Relaxed structures: PbSnSe2

In PbSnSe2, a fraction x of the Se atoms was replaced by Te. Every composition used one cell of 16 atoms with 8 of these sites, and the atoms and the lattice relaxed.

PbSnSe2 (P21/m), relaxed in r2SCAN+rVV10 (VASP):
{"group": "P2_1/m", "cell": {"a": 6.3, "b": 4.317, "c": 8.562, "beta": 109.05}, "sites": [["Pb", "2e", 0.2377, 0.25, 0.3188], ["Se", "2e", 0.2843, 0.75, 0.0675], ["Se", "2e", 0.2859, 0.75, 0.5793], ["Sn", "2e", 0.2657, 0.25, 0.8192]]}

PbSnSe2 (P21/m), relaxed in rev-vdW-DF2 (VASP):
{"group": "P2_1/m", "cell": {"a": 6.272, "b": 4.36, "c": 8.566, "beta": 108.69}, "sites": [["Pb", "2e", 0.239, 0.25, 0.3202], ["Se", "2e", 0.2759, 0.75, 0.0669], ["Se", "2e", 0.2792, 0.75, 0.578], ["Sn", "2e", 0.2662, 0.25, 0.8213]]}

Pb2Sn2TeSe3 (Cm), relaxed in rev-vdW-DF2 (VASP):
{"group": "Cm", "cell": {"a": 12.588, "b": 8.847, "c": 8.798, "beta": 106.71}, "sites": [["Pb", "2a", 0.2299, 0.5, 0.343], ["Pb", "2a", 0.2505, 0, 0.3424], ["Pb", "4b", 0.0048, 0.256, 0.6621], ["Se", "2a", 0.4889, 0, 0.419], ["Se", "2a", 0.49, 0.5, 0.9306], ["Se", "4b", 0.2646, 0.2487, 0.0691], ["Se", "4b", 0.2656, 0.2518, 0.5813], ["Sn", "2a", 0.2476, 0, 0.8448], ["Sn", "2a", 0.263, 0.5, 0.8394], ["Sn", "4b", 0.4911, 0.2569, 0.1608], ["Te", "2a", 0.486, 0.5, 0.411], ["Te", "2a", 0.4918, 0, 0.923]]}

Pb4Sn4Te5Se3 (Cm), relaxed in rev-vdW-DF2 (VASP):
{"group": "Cm", "cell": {"a": 12.917, "b": 9.068, "c": 8.97, "beta": 107.31}, "sites": [["Pb", "2a", 0.2409, 0, 0.6685], ["Pb", "2a", 0.2573, 0.5, 0.6748], ["Pb", "4b", 0.4884, 0.2649, 0.3322], ["Se", "2a", 0.0087, 0, 0.5695], ["Se", "2a", 0.0166, 0.5, 0.0601], ["Se", "2a", 0.02, 0, 0.0668], ["Sn", "2a", 0.2368, 0.5, 0.1711], ["Sn", "2a", 0.2411, 0, 0.1733], ["Sn", "4b", 0.0095, 0.2526, 0.8494], ["Te", "2a", 0.0089, 0.5, 0.5747], ["Te", "4b", 0.2371, 0.2516, 0.4117], ["Te", "4b", 0.2499, 0.2492, 0.9273]]}

Pb2Sn2Te3Se (Cm), relaxed in rev-vdW-DF2 (VASP):
{"group": "Cm", "cell": {"a": 13.017, "b": 9.165, "c": 9.021, "beta": 108.66}, "sites": [["Pb", "2a", 0.2353, 0.5, 0.3177], ["Pb", "2a", 0.2599, 0, 0.3245], ["Pb", "4b", 0.0092, 0.266, 0.6666], ["Se", "2a", 0.4872, 0.5, 0.9449], ["Se", "2a", 0.4903, 0, 0.4336], ["Sn", "2a", 0.2506, 0, 0.8204], ["Sn", "2a", 0.2666, 0.5, 0.8242], ["Sn", "4b", 0.4938, 0.2671, 0.1647], ["Te", "2a", 0.4842, 0.5, 0.4264], ["Te", "2a", 0.4883, 0, 0.9371], ["Te", "4b", 0.2552, 0.2494, 0.071], ["Te", "4b", 0.2606, 0.2515, 0.5833]]}

PbSnTe2 (P21/m), relaxed in rev-vdW-DF2 (VASP):
{"group": "P2_1/m", "cell": {"a": 6.447, "b": 4.555, "c": 9.121, "beta": 90.02}, "sites": [["Pb", "2e", 0.25, 0.25, 0.3755], ["Sn", "2e", 0.2501, 0.25, 0.8767], ["Te", "2e", 0.2497, 0.75, 0.1202], ["Te", "2e", 0.25, 0.75, 0.631]]}
